Relaxed structures: K2PtBr6

In K2PtBr6 at 2 GPa, every Pt atom was replaced by Sn or Te. Each began in the structure of K2PtBr6, and the atoms and the lattice relaxed at 2 GPa within its symmetry.

K2PtBr6 (Fm-3m), at 2 GPa, relaxed in r2SCAN (VASP):
{"group": "Fm-3m", "cell": {"a": 10.061}, "sites": [["Br", "24e", 0, 0, 0.2453], ["K", "8c", 0.25, 0.25, 0.25], ["Pt", "4a", 0, 0, 0]]}

K2PtBr6 (Fm-3m), at 2 GPa, relaxed in PBE (CP2K):
{"group": "Fm-3m", "cell": {"a": 10.197}, "sites": [["Br", "24e", 0, 0, 0.245], ["K", "8c", 0.25, 0.25, 0.25], ["Pt", "4a", 0, 0, 0]]}

K2SnBr6 (Fm-3m), at 2 GPa, relaxed in r2SCAN (VASP):
{"group": "Fm-3m", "cell": {"a": 10.292}, "sites": [["Br", "24e", 0, 0, 0.2518], ["K", "8c", 0.25, 0.25, 0.25], ["Sn", "4a", 0, 0, 0]]}

K2SnBr6 (Fm-3m), at 2 GPa, relaxed in PBE (CP2K):
{"group": "Fm-3m", "cell": {"a": 10.456}, "sites": [["Br", "24e", 0, 0, 0.2526], ["K", "8c", 0.25, 0.25, 0.25], ["Sn", "4a", 0, 0, 0]]}

K2TeBr6 (Fm-3m), at 2 GPa, relaxed in r2SCAN (VASP):
{"group": "Fm-3m", "cell": {"a": 10.405}, "sites": [["Br", "24e", 0, 0, 0.2573], ["K", "8c", 0.25, 0.25, 0.25], ["Te", "4a", 0, 0, 0]]}

K2TeBr6 (Fm-3m), at 2 GPa, relaxed in LDA (GPAW):
{"group": "Fm-3m", "cell": {"a": 10.091}, "sites": [["Br", "24e", 0, 0, 0.2619], ["K", "8c", 0.25, 0.25, 0.25], ["Te", "4a", 0, 0, 0]]}

K2TeBr6 (Fm-3m), at 2 GPa, relaxed in PBE (CP2K):
{"group": "Fm-3m", "cell": {"a": 10.549}, "sites": [["Br", "24e", 0, 0, 0.2582], ["K", "8c", 0.25, 0.25, 0.25], ["Te", "4a", 0, 0, 0]]}
